Relaxed structures: RbMnF3

In RbMnF3, every Mn atom was replaced by Fe, Cu or Cd. Each began in the structure of RbMnF3, and the atoms and the lattice relaxed within its symmetry.

RbCuF3 (Pm-3m), unstable to distortion according to a learned potential, relaxed in PBEsol (Quantum ESPRESSO):
{"group": "Pm-3m", "cell": {"a": 4.054}, "sites": [["Cu", "1b", 0.5, 0.5, 0.5], ["F", "3c", 0, 0.5, 0.5], ["Rb", "1a", 0, 0, 0]]}

RbCuF3 (Pm-3m), held on the lattice of RbMnF3, relaxed in PBEsol (Quantum ESPRESSO):
{"group": "Pm-3m", "cell": {"a": 4.207}, "sites": [["Cu", "1b", 0.5, 0.5, 0.5], ["F", "3c", 0, 0.5, 0.5], ["Rb", "1a", 0, 0, 0]]}
